Relaxed structures from a DFT study of interstitial Ti in BN (P63/mmc)

They can include metastable forms and reference structures, such as a clean host or a free molecule. Learned potentials proposed many of the starting structures, and made any amorphous part.

A periodic cell (B48N48Ti, charge +4), relaxed in r2SCAN+rVV10 with forces of up to 0.14 eV/Å left:
97
Lattice="3.7508 -6.4965 6.5286 -7.5016 0 6.5286 -5.001 -8.662 0" pbc="T T T"
N -3.772 -7.949 1.571
B -2.47 -7.203 1.554
N -2.501 -5.776 1.593
B -1.241 -5.06 1.603
B -3.734 -5.04 1.681
N -3.745 -3.606 1.687
N -1.247 -3.609 1.651
B -2.501 -2.908 1.72
B 0.003 -2.924 1.651
N -0.003 -1.421 1.686
B -3.694 -9.4 1.779
N -6.231 -7.949 1.759
N -4.995 -5.76 1.767
N -2.5 -1.445 1.817
B -4.975 -7.16 1.857
B -1.284 -0.753 1.995
N 1.247 -5.045 4.738
B -3.757 -12.244 4.848
N -6.251 -9.381 4.842
N 0.003 -7.216 4.829
B -0.023 -5.776 4.806
N -4.999 -11.544 4.88
N -2.499 -11.548 4.903
B -7.5 -10.109 4.918
B -4.996 -10.1 4.895
B -2.498 -10.095 4.911
N -8.755 -9.38 4.939
N -3.747 -9.382 4.885
N -1.246 -9.382 4.904
B -8.735 -7.939 4.881
B -6.244 -7.935 4.89
B -3.745 -7.937 4.907
B -1.258 -7.941 4.883
N -7.496 -7.216 4.87
N -4.995 -7.216 4.879
N -2.497 -7.215 4.898
B -7.498 -5.775 4.86
B -4.992 -5.774 4.909
B -2.501 -5.774 4.909
N -6.248 -5.054 4.877
N -3.747 -5.05 4.928
N -1.247 -5.051 4.88
B -6.233 -3.626 4.856
B -3.743 -3.613 4.938
B -1.251 -3.607 4.898
N -5.002 -2.884 4.938
N -2.498 -2.885 4.925
B -4.973 -1.46 4.963
Ti 3.439 -6.548 6.53
N -7.495 -10.105 8.135
N -4.996 -10.104 8.14
B -6.245 -9.384 8.124
N -8.753 -7.941 8.091
N -6.251 -7.94 8.128
B -7.494 -7.217 8.103
B -5.002 -7.221 8.146
N -7.499 -5.773 8.112
B -6.25 -5.058 8.142
B -3.785 -13.69 8.24
N -6.246 -12.271 8.153
N -3.744 -12.271 8.192
B -7.495 -11.547 8.151
B -5.006 -11.542 8.155
B -2.507 -11.531 8.237
N -9.988 -10.11 8.234
N -2.495 -10.102 8.2
B -8.728 -9.383 8.152
B -3.751 -9.382 8.161
B -1.249 -9.38 8.218
N -3.75 -7.938 8.188
N -1.247 -7.938 8.224
B -2.501 -7.216 8.179
N -5 -5.774 8.199
N -2.499 -5.775 8.192
N 0.003 -5.774 8.217
B -3.747 -5.051 8.165
B -1.257 -5.044 8.175
N -6.251 -3.605 8.16
N -3.746 -3.609 8.177
B -4.988 -2.9 8.193
B -0.02 -7.211 8.267
B -5.038 -5.731 11.085
B -3.726 -7.994 11.154
B -7.455 -14.415 11.294
B -5.01 -10.119 11.316
N -6.248 -9.382 11.349
N -3.745 -9.395 11.27
B -6.289 -7.96 11.305
N -4.981 -7.206 11.26
N -8.759 -13.736 11.407
N -6.242 -13.71 11.352
B -6.245 -12.259 11.375
B -8.753 -12.234 11.432
N -7.502 -11.552 11.422
N -5 -11.547 11.367
B -7.509 -10.102 11.403
N -2.526 -7.211 11.471

A periodic cell (B48N48Ti, charge +2, net moment 2 μB), relaxed in r2SCAN+rVV10 with forces of up to 0.14 eV/Å left:
97
Lattice="3.7508 -6.4965 6.5286 -7.5016 0 6.5286 -5.001 -8.662 0" pbc="T T T"
B -1.245 -5.055 1.642
B -2.477 -7.206 1.707
N -2.5 -5.775 1.675
B -3.744 -5.044 1.714
N -3.751 -3.608 1.679
N -1.25 -3.607 1.671
B -2.506 -2.896 1.712
B 0.002 -2.914 1.697
N -6.246 -7.942 1.785
N -3.757 -7.942 1.789
N -5.001 -5.759 1.786
N -2.512 -1.449 1.785
N 0 -1.438 1.782
B -3.713 -9.404 1.893
B -5.002 -7.173 1.898
B -1.287 -0.741 1.894
N 1.237 -5.044 4.744
B -3.761 -12.26 4.842
B -8.739 -7.938 4.837
B -0.016 -5.771 4.831
B -6.246 -3.62 4.831
B -4.979 -1.457 4.832
N -2.502 -11.551 4.875
N -5.003 -11.545 4.898
B -7.501 -10.109 4.921
B -5 -10.103 4.936
B -2.501 -10.102 4.92
N -8.754 -9.381 4.877
N -6.252 -9.385 4.924
N -3.748 -9.382 4.926
N -1.252 -9.38 4.919
B -6.25 -7.942 4.931
B -3.754 -7.937 4.944
B -1.256 -7.937 4.91
N -7.498 -7.217 4.886
N -5.004 -7.215 4.929
N -2.503 -7.219 4.925
N 0 -7.216 4.861
B -7.503 -5.774 4.872
B -5 -5.771 4.924
B -2.504 -5.775 4.922
N -6.253 -5.054 4.886
N -3.751 -5.051 4.928
N -1.255 -5.052 4.893
B -3.747 -3.611 4.915
B -1.252 -3.609 4.909
N -5.003 -2.886 4.871
N -2.5 -2.887 4.925
Ti 3.749 -6.495 6.527
N -6.251 -12.27 8.13
B -7.5 -11.549 8.144
B -5.006 -11.543 8.14
N -5.001 -10.103 8.127
B -6.25 -9.384 8.132
B -3.752 -9.383 8.131
N -6.25 -7.94 8.128
N -3.752 -7.939 8.126
B -7.496 -7.218 8.142
B -5.002 -7.217 8.111
B -2.503 -7.219 8.124
N -7.502 -5.775 8.134
N -5.001 -5.773 8.128
N -2.499 -5.775 8.131
B -6.252 -5.057 8.133
B -3.748 -5.053 8.118
B -1.253 -5.047 8.135
B -3.773 -13.699 8.223
N -3.751 -12.27 8.184
B -2.508 -11.537 8.223
N -7.501 -10.105 8.159
N -2.5 -10.103 8.168
B -8.738 -9.384 8.22
B -1.252 -9.381 8.182
N -8.753 -7.94 8.19
N -1.252 -7.938 8.17
B -0.011 -7.217 8.219
N 0.001 -5.774 8.18
N -6.25 -3.608 8.177
N -3.75 -3.611 8.155
B -4.993 -2.896 8.211
N -9.99 -10.112 8.307
B -7.465 -14.415 11.161
B -3.751 -7.983 11.156
B -5.041 -5.752 11.159
N -8.753 -13.72 11.271
N -6.239 -13.708 11.271
B -6.247 -12.262 11.342
B -5.009 -10.111 11.339
N -3.751 -9.397 11.267
B -6.276 -7.951 11.345
N -4.996 -7.214 11.263
N -2.507 -7.215 11.27
B -8.753 -12.244 11.356
N -7.502 -11.549 11.383
N -5.003 -11.546 11.375
B -7.51 -10.101 11.411
N -6.254 -9.382 11.377

A periodic cell (B48N48Ti), relaxed in r2SCAN+rVV10 with forces of up to 0.13 eV/Å left:
97
Lattice="3.7508 -6.4965 6.5286 -7.5016 0 6.5286 -5.001 -8.662 0" pbc="T T T"
N -2.501 -5.773 1.649
B -1.25 -5.053 1.631
B -3.724 -9.399 1.736
B -5.001 -7.187 1.741
B -2.488 -7.212 1.682
N -5.002 -5.746 1.705
B -3.753 -5.043 1.668
N -3.756 -3.605 1.654
N -1.252 -3.609 1.651
B -2.509 -2.888 1.669
B 0.001 -2.9 1.683
N -2.524 -1.455 1.707
B -1.276 -0.735 1.741
N -6.258 -7.934 1.783
N -3.744 -7.935 1.78
N 0.001 -1.451 1.783
N 1.224 -5.037 4.82
B -4.99 -1.45 4.842
B -3.763 -12.265 4.868
N -5.008 -11.542 4.901
N -2.505 -11.546 4.884
B -7.502 -10.105 4.911
B -5.003 -10.102 4.922
B -2.503 -10.103 4.913
N -8.751 -9.381 4.885
N -6.252 -9.383 4.928
N -3.751 -9.381 4.93
N -1.252 -9.381 4.914
B -8.743 -7.934 4.868
B -6.249 -7.941 4.919
B -3.753 -7.939 4.927
B -1.254 -7.938 4.908
N -7.494 -7.218 4.894
N -5.001 -7.218 4.925
N -2.503 -7.218 4.917
N -0.004 -7.215 4.88
B -7.499 -5.776 4.886
B -5.001 -5.776 4.909
B -2.505 -5.773 4.909
B -0.012 -5.767 4.864
N -6.249 -5.059 4.892
N -3.753 -5.052 4.909
N -1.26 -5.049 4.894
B -6.252 -3.619 4.862
B -3.752 -3.609 4.901
B -1.255 -3.606 4.903
N -5.002 -2.889 4.876
N -2.504 -2.885 4.912
Ti 3.746 -6.495 6.527
N -6.248 -12.271 8.143
N -4.999 -10.103 8.146
B -6.248 -9.384 8.145
B -3.751 -9.379 8.145
N -6.25 -7.94 8.137
N -3.754 -7.937 8.13
B -7.499 -7.218 8.145
B -5.002 -7.216 8.128
B -2.504 -7.217 8.137
N -7.502 -5.775 8.139
N -5 -5.774 8.125
N -2.5 -5.775 8.128
B -6.25 -5.054 8.141
B -3.748 -5.055 8.132
B -1.251 -5.052 8.146
B -3.763 -13.706 8.214
N -3.751 -12.267 8.18
B -7.497 -11.551 8.15
B -5.001 -11.546 8.154
B -2.5 -11.537 8.192
N -9.977 -10.121 8.229
N -7.494 -10.108 8.158
N -2.503 -10.097 8.162
B -8.742 -9.391 8.185
B -1.254 -9.379 8.169
N -8.749 -7.942 8.171
N -1.258 -7.938 8.161
B -0.009 -7.222 8.189
N -0.002 -5.775 8.172
N -6.249 -3.611 8.169
N -3.744 -3.615 8.152
B -4.99 -2.892 8.182
B -7.477 -14.421 11.315
N -8.753 -13.705 11.27
N -6.229 -13.702 11.35
N -3.751 -9.41 11.348
B -3.751 -7.97 11.312
N -5.009 -7.221 11.27
N -2.494 -7.222 11.272
B -5.029 -5.758 11.313
B -8.754 -12.256 11.369
B -6.243 -12.269 11.386
N -4.997 -11.55 11.4
N -7.5 -11.548 11.404
B -7.504 -10.104 11.423
B -4.999 -10.113 11.385
N -6.252 -9.384 11.402
B -6.265 -7.945 11.368

A periodic cell (B48N48Ti, net moment 2 μB), relaxed in r2SCAN+rVV10:
97
Lattice="3.7508 -6.4965 6.5286 -7.5016 0 6.5286 -5.001 -8.662 0" pbc="T T T"
B -1.252 -5.053 1.624
B -5.002 -7.192 1.737
B -2.492 -7.217 1.706
N -2.503 -5.776 1.654
N -5.002 -5.746 1.733
B -3.756 -5.044 1.681
N -3.754 -3.604 1.662
N -1.252 -3.608 1.654
B -2.507 -2.888 1.693
B -0.001 -2.893 1.688
N -6.255 -7.944 1.83
N -3.746 -7.947 1.828
N -2.52 -1.452 1.772
N 0.001 -1.444 1.821
B -3.72 -9.396 1.858
B -1.279 -0.729 1.851
N 1.228 -5.037 4.743
B -3.76 -12.263 4.848
B -8.745 -7.936 4.842
B -0.012 -5.768 4.829
B -4.995 -1.445 4.822
N -5.007 -11.544 4.91
N -2.502 -11.549 4.887
B -7.503 -10.104 4.923
B -5.003 -10.102 4.948
B -2.5 -10.105 4.932
N -8.753 -9.381 4.873
N -1.249 -9.382 4.931
B -6.249 -7.94 4.935
B -3.751 -7.94 4.947
B -1.252 -7.938 4.913
N -7.497 -7.219 4.896
N -5 -7.22 4.947
N -2.501 -7.217 4.927
N -0.003 -7.213 4.859
B -7.499 -5.777 4.884
B -5.002 -5.778 4.92
B -2.506 -5.773 4.915
N -6.249 -5.06 4.896
N -3.754 -5.051 4.919
N -1.259 -5.049 4.889
B -6.256 -3.619 4.85
B -3.755 -3.607 4.907
B -1.256 -3.606 4.908
N -5.006 -2.885 4.872
N -2.504 -2.885 4.924
N -6.253 -9.384 4.952
N -3.75 -9.384 4.954
Ti 3.747 -6.495 6.527
N -6.248 -12.271 8.13
B -7.497 -11.551 8.145
B -4.997 -11.549 8.147
N -4.999 -10.106 8.135
B -6.247 -9.383 8.139
B -3.751 -9.379 8.134
N -6.252 -7.939 8.126
N -3.753 -7.936 8.107
B -7.502 -7.218 8.14
B -5.001 -7.217 8.107
B -2.504 -7.216 8.119
N -7.503 -5.775 8.123
N -5.004 -5.773 8.1
N -2.5 -5.772 8.102
B -6.253 -5.051 8.121
B -3.75 -5.055 8.106
B -1.249 -5.052 8.132
N -3.746 -3.614 8.143
B -3.758 -13.711 8.233
N -3.747 -12.271 8.183
B -2.496 -11.536 8.204
N -7.494 -10.108 8.164
N -2.503 -10.096 8.158
B -8.741 -9.39 8.223
B -1.253 -9.38 8.17
N -8.751 -7.944 8.194
N -1.257 -7.937 8.158
B -0.009 -7.221 8.213
N 0 -5.776 8.182
N -6.251 -3.607 8.166
B -4.993 -2.894 8.205
N -9.981 -10.12 8.309
B -7.473 -14.427 11.203
N -8.754 -13.713 11.233
N -5.007 -7.21 11.225
N -2.498 -7.213 11.224
B -5.033 -5.761 11.195
N -6.233 -13.704 11.283
N -3.751 -9.41 11.321
B -3.751 -7.965 11.317
B -6.261 -7.94 11.346
B -8.753 -12.264 11.366
B -6.246 -12.268 11.361
N -4.999 -11.553 11.392
N -7.501 -11.549 11.399
B -7.5 -10.103 11.43
B -4.997 -10.113 11.372
N -6.25 -9.38 11.399

A periodic cell (B48N48Ti, charge -2), relaxed in r2SCAN+rVV10 with forces of up to 0.11 eV/Å left:
97
Lattice="3.7508 -6.4965 6.5286 -7.5016 0 6.5286 -5.001 -8.662 0" pbc="T T T"
N -2.506 -5.775 1.626
B -1.258 -5.048 1.598
N -1.254 -3.607 1.634
B -3.732 -9.396 1.713
B -2.514 -7.225 1.651
N -5.003 -5.742 1.747
B -3.759 -5.044 1.674
N -3.758 -3.603 1.655
B -2.51 -2.882 1.683
B -0.002 -2.872 1.652
N -3.755 -7.941 1.845
B -5.002 -7.198 1.765
N -2.525 -1.455 1.77
B -1.264 -0.729 1.823
N -6.251 -7.94 1.875
N 0 -1.444 1.868
N 1.22 -5.034 4.765
B -6.255 -3.618 4.843
B -3.761 -12.269 4.867
N -2.503 -11.551 4.914
N -5.01 -11.542 4.927
N -8.758 -9.378 4.923
B -8.745 -7.933 4.861
B -6.248 -7.941 4.933
B -3.751 -7.942 4.949
B -1.244 -7.936 4.944
N -7.49 -7.219 4.902
N -2.5 -7.217 4.942
N 0 -7.212 4.907
B -7.497 -5.779 4.891
B -5.002 -5.777 4.934
B -2.506 -5.772 4.926
B -0.008 -5.765 4.856
N -6.248 -5.061 4.902
N -3.754 -5.049 4.93
N -1.263 -5.046 4.904
B -3.762 -3.603 4.922
B -1.258 -3.602 4.923
N -5.008 -2.884 4.891
B -5.019 -1.433 4.877
B -7.512 -10.099 4.955
B -5.005 -10.102 4.957
B -2.499 -10.111 4.952
N -6.256 -9.384 4.977
N -3.75 -9.385 4.978
N -1.248 -9.382 4.963
N -4.998 -7.218 4.957
N -2.509 -2.882 4.951
Ti 3.716 -6.507 6.524
N -6.242 -12.274 8.114
B -7.492 -11.554 8.137
B -4.991 -11.551 8.137
N -4.997 -10.104 8.123
N -2.504 -10.093 8.149
B -6.246 -9.385 8.129
B -3.75 -9.376 8.115
N -8.754 -7.944 8.143
N -6.253 -7.94 8.105
N -3.757 -7.936 8.092
B -7.507 -7.219 8.106
B -5.004 -7.213 8.095
B -2.504 -7.217 8.13
N -7.505 -5.774 8.085
N -5.002 -5.77 8.066
N -2.497 -5.775 8.091
B -3.745 -5.056 8.102
B -1.242 -5.058 8.116
B -6.253 -5.046 8.091
N -6.248 -3.606 8.131
N -3.739 -3.616 8.132
B -3.735 -13.721 8.184
N -3.745 -12.269 8.163
B -2.498 -11.537 8.207
N -7.489 -10.111 8.154
B -8.745 -9.394 8.191
B -1.254 -9.377 8.166
N -1.259 -7.936 8.162
B -0.005 -7.222 8.213
N 0.003 -5.778 8.155
B -4.989 -2.89 8.181
N -9.97 -10.125 8.265
N -8.755 -13.714 11.19
B -3.751 -7.956 11.247
N -5.002 -7.217 11.165
N -2.506 -7.215 11.19
B -5.018 -5.764 11.246
B -7.485 -14.424 11.322
N -6.223 -13.7 11.318
N -3.75 -9.412 11.291
B -8.751 -12.285 11.401
B -6.241 -12.274 11.385
N -7.498 -11.552 11.431
N -4.993 -11.552 11.403
B -4.994 -10.112 11.373
N -6.248 -9.385 11.427
B -6.236 -7.932 11.402
B -7.494 -10.109 11.457

A periodic cell (B48N48Ti, charge -1, net moment 1 μB), relaxed in r2SCAN+rVV10:
97
Lattice="3.7508 -6.4965 6.5286 -7.5016 0 6.5286 -5.001 -8.662 0" pbc="T T T"
N -2.503 -5.773 1.645
B -1.254 -5.05 1.619
N -1.253 -3.607 1.646
B -3.729 -9.396 1.744
B -2.501 -7.217 1.685
N -5.003 -5.743 1.73
B -3.757 -5.043 1.675
N -3.758 -3.604 1.657
B -2.511 -2.885 1.676
B 0.001 -2.886 1.685
N -2.526 -1.456 1.73
B -1.27 -0.733 1.749
N -6.255 -7.937 1.825
N -3.746 -7.937 1.825
B -5.001 -7.193 1.751
N 0.001 -1.449 1.827
N 1.22 -5.034 4.8
B -5.004 -1.442 4.836
B -3.764 -12.267 4.867
N -5.012 -11.541 4.911
N -2.505 -11.549 4.893
B -7.507 -10.101 4.921
B -5.006 -10.101 4.936
B -2.501 -10.107 4.929
N -8.755 -9.38 4.889
N -6.255 -9.382 4.947
N -1.25 -9.382 4.933
B -8.746 -7.932 4.861
B -6.248 -7.94 4.927
B -3.749 -7.942 4.941
B -1.248 -7.938 4.923
N -7.492 -7.219 4.897
N -4.997 -7.221 4.942
N -2.5 -7.217 4.931
N -0.001 -7.214 4.887
B -7.498 -5.778 4.886
B -5 -5.779 4.918
B -2.505 -5.772 4.917
B -0.009 -5.764 4.861
N -6.247 -5.061 4.895
N -3.754 -5.051 4.916
N -1.262 -5.047 4.897
B -6.255 -3.619 4.853
B -3.757 -3.606 4.907
B -1.258 -3.603 4.909
N -5.005 -2.887 4.876
N -2.508 -2.883 4.923
N -3.751 -9.384 4.953
Ti 3.749 -6.495 6.527
N -6.245 -12.274 8.131
B -7.494 -11.553 8.144
B -4.996 -11.55 8.146
N -4.999 -10.105 8.138
B -6.248 -9.384 8.137
B -3.752 -9.378 8.136
N -6.253 -7.94 8.123
N -3.756 -7.936 8.112
B -7.504 -7.218 8.13
B -5.004 -7.214 8.113
B -2.505 -7.217 8.127
N -7.503 -5.774 8.12
N -5.001 -5.772 8.101
N -2.498 -5.775 8.107
B -3.747 -5.055 8.118
B -1.246 -5.056 8.133
B -6.251 -5.05 8.124
N -3.742 -3.615 8.143
B -3.749 -13.715 8.218
N -3.748 -12.27 8.178
B -2.498 -11.537 8.2
N -7.491 -10.11 8.156
N -2.506 -10.095 8.159
B -8.744 -9.392 8.192
B -1.255 -9.379 8.168
N -8.751 -7.942 8.165
N -1.26 -7.938 8.157
B -0.006 -7.225 8.194
N 0.002 -5.777 8.165
N -6.248 -3.608 8.16
B -4.989 -2.89 8.186
N -9.973 -10.122 8.253
N -8.754 -13.707 11.226
N -5.007 -7.219 11.229
N -2.498 -7.22 11.229
B -7.483 -14.423 11.305
N -6.226 -13.701 11.324
N -3.75 -9.413 11.323
B -3.752 -7.964 11.303
B -5.023 -5.761 11.308
B -8.753 -12.27 11.368
B -6.242 -12.272 11.378
N -4.995 -11.552 11.397
N -7.5 -11.549 11.408
B -7.5 -10.106 11.434
B -4.995 -10.113 11.378
N -6.25 -9.384 11.408
B -6.252 -7.939 11.368

A periodic cell (B48N48Ti, charge +1, net moment 3 μB), relaxed in r2SCAN+rVV10 with forces of up to 0.12 eV/Å left:
97
Lattice="3.7508 -6.4965 6.5286 -7.5016 0 6.5286 -5.001 -8.662 0" pbc="T T T"
B -1.25 -5.052 1.646
B -2.487 -7.211 1.725
N -2.503 -5.775 1.685
B -3.75 -5.045 1.72
N -3.754 -3.608 1.68
N -1.252 -3.606 1.681
B -2.507 -2.891 1.717
B 0.001 -2.902 1.715
N -6.248 -7.94 1.835
N -3.752 -7.942 1.84
N -5.002 -5.758 1.798
N -2.513 -1.45 1.795
N 0.001 -1.441 1.837
B -3.72 -9.401 1.89
B -5 -7.185 1.896
B -1.278 -0.737 1.891
N 1.234 -5.042 4.734
B -3.761 -12.263 4.841
B -8.744 -7.935 4.836
B -0.012 -5.769 4.828
B -6.251 -3.619 4.827
B -4.989 -1.45 4.815
N -2.503 -11.552 4.873
N -5.006 -11.544 4.91
B -7.506 -10.107 4.928
B -2.5 -10.105 4.928
N -8.756 -9.378 4.873
N -1.25 -9.383 4.924
B -6.249 -7.941 4.947
B -1.251 -7.939 4.914
N -7.497 -7.218 4.896
N -2.5 -7.22 4.936
N 0.001 -7.214 4.855
B -7.502 -5.775 4.878
B -4.999 -5.774 4.934
B -2.505 -5.775 4.927
N -6.251 -5.056 4.894
N -1.257 -5.051 4.896
N -3.751 -5.05 4.933
B -3.753 -3.608 4.915
B -1.254 -3.608 4.915
N -5.007 -2.885 4.862
N -2.504 -2.886 4.931
B -5.003 -10.102 4.953
N -6.255 -9.385 4.951
N -3.749 -9.384 4.953
B -3.751 -7.94 4.961
N -5.001 -7.217 4.954
Ti 3.75 -6.494 6.526
N -6.248 -12.271 8.122
B -7.498 -11.55 8.139
B -5 -11.547 8.139
N -5 -10.105 8.121
B -6.249 -9.383 8.126
B -3.751 -9.382 8.12
N -6.253 -7.939 8.118
N -3.754 -7.938 8.1
B -7.5 -7.217 8.14
B -5.004 -7.215 8.093
B -2.504 -7.218 8.107
N -7.505 -5.773 8.13
N -5.002 -5.771 8.1
N -2.498 -5.774 8.103
B -6.253 -5.053 8.125
B -3.749 -5.053 8.101
B -1.249 -5.05 8.126
N -3.748 -3.611 8.143
B -3.763 -13.707 8.239
N -3.748 -12.272 8.192
B -2.503 -11.539 8.227
N -7.498 -10.106 8.157
N -2.502 -10.102 8.16
B -8.741 -9.386 8.226
B -1.253 -9.38 8.176
N -8.753 -7.941 8.199
N -1.254 -7.937 8.158
B -0.007 -7.22 8.219
N 0.002 -5.776 8.181
N -6.25 -3.606 8.181
B -4.993 -2.893 8.212
N -9.986 -10.114 8.319
B -7.476 -14.42 11.162
N -8.754 -13.714 11.216
B -3.753 -7.971 11.157
N -5.001 -7.215 11.213
N -2.503 -7.216 11.219
B -5.033 -5.756 11.162
N -6.24 -13.708 11.259
B -8.752 -12.253 11.338
B -6.246 -12.267 11.337
B -5.001 -10.111 11.334
N -3.749 -9.397 11.256
B -6.266 -7.947 11.329
N -7.5 -11.549 11.373
N -5.001 -11.548 11.374
B -7.504 -10.103 11.408
N -6.25 -9.383 11.369

A periodic cell (B48N48Ti, charge +3, net moment 1 μB), relaxed in r2SCAN+rVV10 with forces of up to 0.18 eV/Å left:
97
Lattice="3.7508 -6.4965 6.5286 -7.5016 0 6.5286 -5.001 -8.662 0" pbc="T T T"
N -3.769 -7.947 1.646
B -2.474 -7.204 1.602
N -2.501 -5.775 1.611
B -1.242 -5.057 1.607
B -3.74 -5.043 1.687
N -3.747 -3.608 1.679
N -1.248 -3.607 1.653
B -2.503 -2.902 1.717
B 0.003 -2.917 1.668
N -0.002 -1.423 1.731
B -3.701 -9.402 1.843
N -6.239 -7.949 1.806
N -4.998 -5.76 1.781
N -2.506 -1.449 1.821
B -4.993 -7.165 1.885
B -1.291 -0.746 1.978
N 1.243 -5.044 4.713
B -3.757 -12.25 4.831
N 0.002 -7.216 4.826
B -0.02 -5.774 4.799
B -6.241 -3.622 4.846
N -5 -11.546 4.887
N -2.499 -11.548 4.879
B -7.498 -10.11 4.936
B -5.001 -10.102 4.92
B -2.501 -10.096 4.908
N -8.754 -9.382 4.926
N -6.251 -9.381 4.9
N -3.751 -9.381 4.899
N -1.249 -9.382 4.903
B -8.736 -7.941 4.872
B -6.248 -7.937 4.922
B -3.749 -7.936 4.923
B -1.258 -7.94 4.884
N -7.499 -7.216 4.888
N -4.999 -7.217 4.907
N -2.499 -7.216 4.901
B -7.499 -5.774 4.871
B -4.998 -5.774 4.919
B -2.502 -5.773 4.909
N -6.25 -5.053 4.886
N -3.75 -5.053 4.929
N -1.249 -5.052 4.878
B -3.744 -3.614 4.934
B -1.252 -3.608 4.904
N -5.002 -2.886 4.917
N -2.499 -2.886 4.936
B -4.976 -1.461 4.916
Ti 3.576 -6.518 6.529
B -7.497 -11.547 8.15
N -7.498 -10.105 8.144
N -4.998 -10.105 8.133
B -6.246 -9.383 8.124
B -3.751 -9.383 8.146
N -8.754 -7.94 8.124
N -6.25 -7.939 8.122
B -7.494 -7.217 8.111
B -5 -7.22 8.123
N -7.499 -5.774 8.109
B -6.249 -5.057 8.129
B -3.747 -5.052 8.142
N -6.249 -12.27 8.15
N -3.747 -12.272 8.207
B -5.005 -11.543 8.156
B -2.506 -11.534 8.241
N -2.497 -10.103 8.187
B -8.732 -9.382 8.18
B -1.25 -9.382 8.202
N -3.749 -7.939 8.154
N -1.249 -7.939 8.204
B -2.501 -7.217 8.155
N -4.999 -5.774 8.16
N -2.498 -5.775 8.17
N 0.002 -5.775 8.223
B -1.254 -5.046 8.168
N -6.251 -3.605 8.165
N -3.748 -3.61 8.167
B -4.991 -2.899 8.202
B -3.78 -13.695 8.261
N -9.99 -10.11 8.274
B -0.016 -7.215 8.262
B -5.042 -5.739 11.082
B -7.455 -14.417 11.219
B -3.737 -7.992 11.155
N -8.755 -13.733 11.34
N -6.241 -13.709 11.317
B -5.007 -10.115 11.323
N -3.748 -9.396 11.262
B -6.282 -7.955 11.315
N -4.987 -7.204 11.257
B -6.247 -12.258 11.361
B -8.753 -12.24 11.391
N -7.504 -11.55 11.402
N -5.001 -11.547 11.372
B -7.508 -10.101 11.402
N -6.25 -9.38 11.357
N -2.517 -7.211 11.389
